Relaxed structures: MoSSe

In MoSSe, every Mo atom was replaced by Ti, Zr, Sn or W. Each began in the structure of MoSSe, and the atoms and the lattice relaxed within its symmetry.

MoSSe (P63mc), relaxed in optB88-vdW (VASP):
{"group": "P6_3mc", "cell": {"a": 3.261, "c": 12.772}, "sites": [["Mo", "2b", "1/3", "2/3", 0.2548], ["S", "2b", "1/3", "2/3", 0.8748], ["Se", "2b", "1/3", "2/3", 0.6204]]}

MoSSe (P63mc), relaxed in rev-vdW-DF2 (CP2K):
{"group": "P6_3mc", "cell": {"a": 3.252, "c": 12.742}, "sites": [["Mo", "2b", "1/3", "2/3", 0.2549], ["S", "2b", "1/3", "2/3", 0.8756], ["Se", "2b", "1/3", "2/3", 0.6195]]}

TiSSe (P63mc), relaxed in PBE+D3(BJ) (GPAW):
{"group": "P6_3mc", "cell": {"a": 3.38, "c": 11.956}, "sites": [["S", "2b", "1/3", "2/3", 0.8761], ["Se", "2b", "1/3", "2/3", 0.6165], ["Ti", "2b", "1/3", "2/3", 0.2574]]}

TiSSe (P63mc), relaxed in optB88-vdW (VASP):
{"group": "P6_3mc", "cell": {"a": 3.423, "c": 12.493}, "sites": [["S", "2b", "1/3", "2/3", 0.871], ["Se", "2b", "1/3", "2/3", 0.6214], ["Ti", "2b", "1/3", "2/3", 0.2576]]}

TiSSe (P63mc), relaxed in rev-vdW-DF2 (CP2K):
{"group": "P6_3mc", "cell": {"a": 3.416, "c": 12.356}, "sites": [["S", "2b", "1/3", "2/3", 0.8724], ["Se", "2b", "1/3", "2/3", 0.6201], ["Ti", "2b", "1/3", "2/3", 0.2575]]}

ZrSSe (P63mc), relaxed in optB88-vdW (VASP):
{"group": "P6_3mc", "cell": {"a": 3.642, "c": 12.689}, "sites": [["S", "2b", "1/3", "2/3", 0.875], ["Se", "2b", "1/3", "2/3", 0.6182], ["Zr", "2b", "1/3", "2/3", 0.2568]]}

ZrSSe (P63mc), relaxed in rev-vdW-DF2 (CP2K):
{"group": "P6_3mc", "cell": {"a": 3.634, "c": 12.537}, "sites": [["S", "2b", "1/3", "2/3", 0.8769], ["Se", "2b", "1/3", "2/3", 0.6164], ["Zr", "2b", "1/3", "2/3", 0.2568]]}

SnSSe (P63mc), unstable to distortion according to a learned potential, relaxed in PBE+D3(BJ) (GPAW):
{"group": "P6_3mc", "cell": {"a": 3.711, "c": 11.477}, "sites": [["S", "2b", "1/3", "2/3", 0.8937], ["Se", "2b", "1/3", "2/3", 0.6024], ["Sn", "2b", "1/3", "2/3", 0.2539]]}

SnSSe (P63mc), unstable to distortion according to a learned potential, relaxed in optB88-vdW (VASP):
{"group": "P6_3mc", "cell": {"a": 3.778, "c": 11.651}, "sites": [["S", "2b", "1/3", "2/3", 0.8928], ["Se", "2b", "1/3", "2/3", 0.6033], ["Sn", "2b", "1/3", "2/3", 0.2539]]}

SnSSe (P63mc), unstable to distortion according to a learned potential, relaxed in rev-vdW-DF2 (CP2K):
{"group": "P6_3mc", "cell": {"a": 3.818, "c": 11.511}, "sites": [["S", "2b", "1/3", "2/3", 0.8964], ["Se", "2b", "1/3", "2/3", 0.6001], ["Sn", "2b", "1/3", "2/3", 0.2536]]}

WSSe (P63mc), relaxed in optB88-vdW (VASP):
{"group": "P6_3mc", "cell": {"a": 3.261, "c": 12.846}, "sites": [["S", "2b", "1/3", "2/3", 0.8748], ["Se", "2b", "1/3", "2/3", 0.6205], ["W", "2b", "1/3", "2/3", 0.2547]]}

WSSe (P63mc), relaxed in rev-vdW-DF2 (CP2K):
{"group": "P6_3mc", "cell": {"a": 3.242, "c": 12.805}, "sites": [["S", "2b", "1/3", "2/3", 0.8752], ["Se", "2b", "1/3", "2/3", 0.62], ["W", "2b", "1/3", "2/3", 0.2549]]}

ZrSSe (P63mc), held on the lattice of MoSSe, relaxed in PBE+D3(BJ) (GPAW):
{"group": "P6_3mc", "cell": {"a": 3.211, "c": 12.364}, "sites": [["S", "2b", "1/3", "2/3", 0.889], ["Se", "2b", "1/3", "2/3", 0.6033], ["Zr", "2b", "1/3", "2/3", 0.2577]]}

ZrSSe (P63mc), held on the lattice of MoSSe, relaxed in optB88-vdW (VASP):
{"group": "P6_3mc", "cell": {"a": 3.261, "c": 12.777}, "sites": [["S", "2b", "1/3", "2/3", 0.8843], ["Se", "2b", "1/3", "2/3", 0.6087], ["Zr", "2b", "1/3", "2/3", 0.257]]}

ZrSSe (P63mc), held on the lattice of MoSSe, relaxed in rev-vdW-DF2 (CP2K):
{"group": "P6_3mc", "cell": {"a": 3.252, "c": 12.745}, "sites": [["S", "2b", "1/3", "2/3", 0.8857], ["Se", "2b", "1/3", "2/3", 0.6065], ["Zr", "2b", "1/3", "2/3", 0.2578]]}
